Relaxed structures from a DFT study of interstitial K in WS2 (P63/mmc)

They can include metastable forms and reference structures, such as a clean host or a free molecule. Learned potentials proposed many of the starting structures, and made any amorphous part.

A periodic cell (KS36W18, charge +1), relaxed in r2SCAN+rVV10:
55
Lattice="9.5115 0 0 4.7557 8.2372 0 0 0 12.4942" pbc="T T T"
S 4.759 0.939 1.749
S 3.189 3.66 1.749
S 6.328 3.658 1.746
S 9.514 3.662 1.716
S 7.923 6.415 1.716
S 11.102 6.415 1.718
S 1.676 0.972 1.818
S 7.84 0.971 1.82
S 4.757 6.312 1.821
W 9.51 1.843 3.306
W 3.2 1.851 3.341
W 6.31 1.853 3.342
W 4.757 4.542 3.342
W 7.924 4.577 3.279
W 11.093 4.577 3.28
W 6.349 7.319 3.306
W 9.508 7.322 3.28
W 12.667 7.316 3.309
S 9.512 3.674 4.838
S 7.935 6.406 4.838
S 11.087 6.405 4.84
S 1.588 0.921 4.864
S 4.758 0.894 4.881
S 7.928 0.921 4.865
S 3.15 3.679 4.882
S 6.366 3.679 4.883
S 4.758 6.412 4.865
S 3.18 1.832 7.647
S 6.332 1.831 7.649
S 9.508 1.826 7.622
S 4.755 4.563 7.65
S 7.901 4.559 7.606
S 11.116 4.558 7.606
S 6.339 7.316 7.623
S 9.508 7.342 7.607
S 12.678 7.316 7.623
W 9.51 3.695 9.146
W 7.957 6.384 9.147
W 11.067 6.386 9.146
W 1.6 0.921 9.178
W 4.759 0.915 9.208
W 7.918 0.918 9.181
W 3.174 3.66 9.208
W 6.343 3.659 9.209
W 4.757 6.395 9.182
S 9.511 1.925 10.666
S 7.939 4.578 10.742
S 11.078 4.577 10.739
S 6.426 7.268 10.669
S 9.508 7.298 10.739
S 12.59 7.265 10.669
S 3.165 1.823 10.769
S 6.343 1.822 10.771
S 4.753 4.575 10.771
K 9.508 0 12.492

A periodic cell (KS76W38, charge +1), relaxed in r2SCAN+rVV10:
115
Lattice="-11.0967 -8.2372 0 -12.6819 5.4914 0 -6.341 0 -12.4942" pbc="T T T"
K -6.343 0 -12.493
S -23.79 -4.561 -10.863
S -22.192 -1.824 -10.87
S -19.02 -1.839 -10.863
S -15.85 -1.838 -10.874
S -12.667 -1.816 -10.874
S -23.764 0.93 -10.863
S -14.279 0.93 -10.874
S -20.615 -4.576 -10.838
S -17.435 -4.593 -10.835
S -14.253 -4.575 -10.843
S -25.363 -1.812 -10.838
S -9.489 -1.811 -10.834
S -20.597 0.917 -10.838
S -17.448 0.914 -10.842
S -11.095 0.937 -10.842
S -15.872 3.679 -10.834
S -15.763 -7.265 -10.711
S -8.012 0.974 -10.709
S -19.022 3.564 -10.708
W -25.364 -3.651 -9.287
W -19.022 -3.658 -9.287
W -15.845 -3.655 -9.293
W -22.2 -3.647 -9.299
W -12.671 -3.641 -9.303
W -23.766 -0.904 -9.299
W -20.609 -0.921 -9.3
W -17.43 -0.924 -9.304
W -14.266 -0.909 -9.32
W -11.098 -0.902 -9.293
W -22.189 1.837 -9.287
W -15.856 1.831 -9.292
W -12.697 1.839 -9.304
W -17.435 -6.386 -9.223
W -14.215 -6.369 -9.224
W -7.937 -0.915 -9.223
W -19.021 1.775 -9.222
W -9.562 1.866 -9.223
W -17.425 4.575 -9.222
S -15.826 -7.301 -7.672
S -11.095 -4.564 -7.741
S -20.622 -4.527 -7.708
S -17.43 -4.542 -7.711
S -14.246 -4.522 -7.712
S -25.317 -1.829 -7.71
S -22.191 -1.824 -7.742
S -19.016 -1.825 -7.742
S -15.838 -1.822 -7.749
S -12.687 -1.813 -7.749
S -9.535 -1.832 -7.711
S -20.635 0.884 -7.708
S -17.406 0.88 -7.711
S -14.269 0.911 -7.749
S -11.146 0.917 -7.713
S -7.947 0.936 -7.672
S -19.022 3.638 -7.671
S -15.83 3.65 -7.711
S -12.683 3.665 -7.742
S -17.437 -6.41 -4.752
S -14.291 -6.395 -4.783
S -11.098 -6.384 -4.822
S -22.173 -3.682 -4.821
S -18.975 -3.663 -4.781
S -12.714 -3.625 -4.783
S -9.486 -3.63 -4.785
S -20.585 -0.914 -4.782
S -11.104 -0.92 -4.752
S -7.929 -0.922 -4.752
S -4.803 -0.917 -4.784
S -19.025 1.818 -4.753
S -15.874 1.777 -4.782
S -12.69 1.797 -4.782
S -9.499 1.782 -4.785
S -14.294 4.555 -4.821
S -15.851 -3.657 -4.745
S -17.433 -0.933 -4.744
S -14.282 -0.924 -4.745
W -12.695 -7.32 -3.272
W -20.559 -4.612 -3.27
W -11.099 -4.521 -3.272
W -22.183 -1.83 -3.271
W -15.906 3.623 -3.27
W -12.685 3.64 -3.27
W -17.424 -4.585 -3.189
W -14.265 -4.577 -3.201
W -7.932 -4.582 -3.206
W -19.022 -1.843 -3.2
W -15.854 -1.837 -3.174
W -12.691 -1.822 -3.19
W -9.512 -1.825 -3.194
W -6.354 -1.841 -3.195
W -17.449 0.895 -3.19
W -14.276 0.909 -3.201
W -11.098 0.912 -3.206
W -7.921 0.902 -3.194
W -4.756 0.906 -3.206
S -11.099 -6.31 -1.786
S -22.109 -3.719 -1.783
S -14.357 4.519 -1.783
S -14.248 -6.425 -1.66
S -19.025 -3.683 -1.651
S -12.673 -3.66 -1.652
S -9.523 -3.662 -1.655
S -20.632 -0.935 -1.659
S -4.757 -0.934 -1.655
S -15.868 1.83 -1.651
S -12.685 1.848 -1.658
S -9.505 1.83 -1.655
S -15.841 -3.676 -1.62
S -6.356 -3.676 -1.631
S -17.453 -0.93 -1.62
S -14.27 -0.907 -1.62
S -11.1 -0.907 -1.63
S -7.928 -0.922 -1.624
S -6.331 1.815 -1.63

A periodic cell (KS36W18, charge +1), relaxed in HSE06:
55
Lattice="9.5115 0 0 4.7557 8.2372 0 0 0 12.4942" pbc="T T T"
S 9.513 3.661 1.731
S 7.923 6.415 1.732
S 11.102 6.414 1.733
S 4.759 0.939 1.764
S 1.672 0.969 1.825
S 7.843 0.967 1.827
S 3.189 3.659 1.764
S 6.327 3.658 1.761
S 4.756 6.315 1.828
W 3.196 1.849 3.342
W 9.509 1.84 3.306
W 6.311 1.851 3.342
W 4.756 4.544 3.343
W 7.923 4.577 3.281
W 11.091 4.576 3.281
W 6.347 7.318 3.307
W 9.507 7.321 3.281
W 12.666 7.315 3.31
S 9.512 3.674 4.825
S 7.935 6.406 4.826
S 11.086 6.404 4.828
S 1.588 0.921 4.852
S 4.758 0.894 4.868
S 7.928 0.921 4.853
S 3.15 3.679 4.869
S 6.366 3.679 4.87
S 4.758 6.412 4.854
S 9.509 1.825 7.634
S 7.901 4.559 7.619
S 11.117 4.558 7.619
S 6.339 7.317 7.635
S 9.508 7.343 7.62
S 12.679 7.316 7.636
S 3.181 1.833 7.66
S 6.332 1.831 7.661
S 4.755 4.564 7.662
W 9.511 3.693 9.145
W 7.955 6.386 9.146
W 11.071 6.388 9.145
W 1.601 0.922 9.178
W 4.76 0.916 9.206
W 7.92 0.919 9.181
W 3.176 3.661 9.206
W 6.343 3.66 9.207
W 4.758 6.397 9.182
S 9.511 1.921 10.659
S 7.94 4.579 10.726
S 11.078 4.578 10.724
S 6.423 7.27 10.662
S 9.508 7.298 10.723
S 12.594 7.267 10.662
S 3.165 1.823 10.755
S 6.344 1.822 10.756
S 4.754 4.577 10.756
K 9.51 0 12.491

A periodic cell (KS36W18, net moment 1 μB), relaxed in HSE06:
55
Lattice="9.5115 0 0 4.7557 8.2372 0 0 0 12.4942" pbc="T T T"
S 6.338 3.659 1.749
S 9.513 3.66 1.736
S 7.918 6.414 1.731
S 11.105 6.413 1.734
S 4.757 0.936 1.769
S 1.675 0.966 1.83
S 7.837 0.971 1.825
S 3.18 3.658 1.76
S 4.753 6.308 1.837
W 9.508 1.838 3.311
W 3.195 1.86 3.347
W 6.314 1.871 3.345
W 4.763 4.519 3.345
W 7.921 4.583 3.285
W 11.094 4.581 3.287
W 6.349 7.317 3.313
W 9.505 7.31 3.285
W 12.661 7.326 3.314
S 9.511 3.673 4.833
S 7.931 6.407 4.838
S 11.091 6.406 4.837
S 1.591 0.92 4.859
S 4.758 0.891 4.875
S 7.922 0.928 4.864
S 3.143 3.68 4.882
S 6.375 3.682 4.888
S 4.756 6.401 4.858
S 6.336 1.83 7.65
S 9.511 1.837 7.629
S 7.891 4.556 7.599
S 11.123 4.557 7.606
S 6.344 7.309 7.624
S 9.508 7.346 7.613
S 12.675 7.317 7.629
S 3.176 1.831 7.65
S 4.755 4.565 7.654
W 9.504 3.718 9.143
W 7.952 6.367 9.142
W 11.071 6.377 9.141
W 1.605 0.911 9.174
W 4.762 0.927 9.202
W 7.917 0.921 9.175
W 3.173 3.656 9.2
W 6.346 3.654 9.203
W 4.759 6.399 9.177
S 9.514 1.929 10.65
S 7.929 4.578 10.739
S 11.086 4.579 10.728
S 6.429 7.266 10.662
S 9.51 7.301 10.718
S 12.591 7.271 10.657
S 3.162 1.825 10.753
S 6.349 1.823 10.757
S 4.754 4.577 10.752
K 9.51 0 12.491

A periodic cell (KS36W18, charge +1), relaxed in DD-RSH-CAM:
55
Lattice="9.5115 0 0 4.7557 8.2372 0 0 0 12.4942" pbc="T T T"
S 9.513 3.661 1.726
S 7.923 6.415 1.727
S 11.102 6.415 1.728
S 4.759 0.94 1.76
S 1.673 0.97 1.822
S 7.843 0.968 1.823
S 3.19 3.659 1.759
S 6.327 3.658 1.756
S 4.756 6.315 1.825
W 3.196 1.849 3.34
W 9.509 1.84 3.303
W 6.312 1.851 3.34
W 4.756 4.544 3.341
W 7.923 4.577 3.278
W 11.091 4.576 3.279
W 6.347 7.318 3.304
W 9.507 7.321 3.279
W 12.666 7.316 3.308
S 9.512 3.674 4.825
S 7.935 6.406 4.826
S 11.086 6.404 4.828
S 1.588 0.921 4.852
S 4.758 0.894 4.869
S 7.929 0.921 4.854
S 3.15 3.68 4.869
S 6.367 3.679 4.87
S 4.758 6.412 4.854
S 9.509 1.825 7.633
S 7.9 4.558 7.618
S 11.117 4.557 7.619
S 6.338 7.316 7.634
S 9.508 7.343 7.619
S 12.679 7.316 7.635
S 3.181 1.833 7.66
S 6.332 1.831 7.662
S 4.755 4.563 7.662
W 9.511 3.693 9.147
W 7.955 6.386 9.148
W 11.07 6.388 9.147
W 1.601 0.922 9.18
W 4.76 0.916 9.209
W 7.92 0.919 9.183
W 3.175 3.661 9.209
W 6.343 3.66 9.21
W 4.758 6.397 9.184
S 9.511 1.922 10.663
S 7.94 4.579 10.731
S 11.077 4.578 10.729
S 6.424 7.269 10.665
S 9.508 7.297 10.728
S 12.593 7.267 10.665
S 3.164 1.823 10.759
S 6.344 1.822 10.761
S 4.753 4.576 10.761
K 9.51 0 12.491

A periodic cell (KS36W18, net moment 1 μB), relaxed in DD-RSH-CAM:
55
Lattice="9.5115 0 0 4.7557 8.2372 0 0 0 12.4942" pbc="T T T"
S 6.338 3.659 1.744
S 9.513 3.66 1.73
S 7.918 6.414 1.726
S 11.106 6.413 1.729
S 4.757 0.937 1.764
S 1.677 0.967 1.826
S 7.837 0.972 1.822
S 3.181 3.658 1.755
S 4.754 6.308 1.833
W 9.508 1.837 3.308
W 3.195 1.86 3.344
W 6.314 1.87 3.343
W 4.763 4.52 3.343
W 7.921 4.584 3.282
W 11.094 4.581 3.284
W 6.35 7.317 3.31
W 9.505 7.31 3.283
W 12.662 7.326 3.311
S 9.512 3.673 4.833
S 7.931 6.407 4.838
S 11.091 6.407 4.837
S 1.592 0.92 4.859
S 4.759 0.891 4.876
S 7.923 0.928 4.864
S 3.144 3.681 4.882
S 6.376 3.682 4.888
S 4.757 6.401 4.859
S 6.335 1.83 7.65
S 9.51 1.836 7.629
S 7.891 4.555 7.6
S 11.123 4.556 7.606
S 6.344 7.309 7.623
S 9.508 7.346 7.612
S 12.675 7.317 7.629
S 3.176 1.83 7.65
S 4.755 4.564 7.654
W 9.504 3.717 9.145
W 7.952 6.367 9.145
W 11.071 6.377 9.143
W 1.605 0.911 9.176
W 4.762 0.927 9.205
W 7.917 0.92 9.178
W 3.173 3.656 9.203
W 6.346 3.653 9.206
W 4.759 6.4 9.18
S 9.513 1.929 10.654
S 7.929 4.578 10.744
S 11.085 4.579 10.733
S 6.43 7.265 10.666
S 9.509 7.3 10.723
S 12.59 7.27 10.661
S 3.161 1.824 10.758
S 6.349 1.823 10.762
S 4.753 4.577 10.757
K -0.001 0 12.491
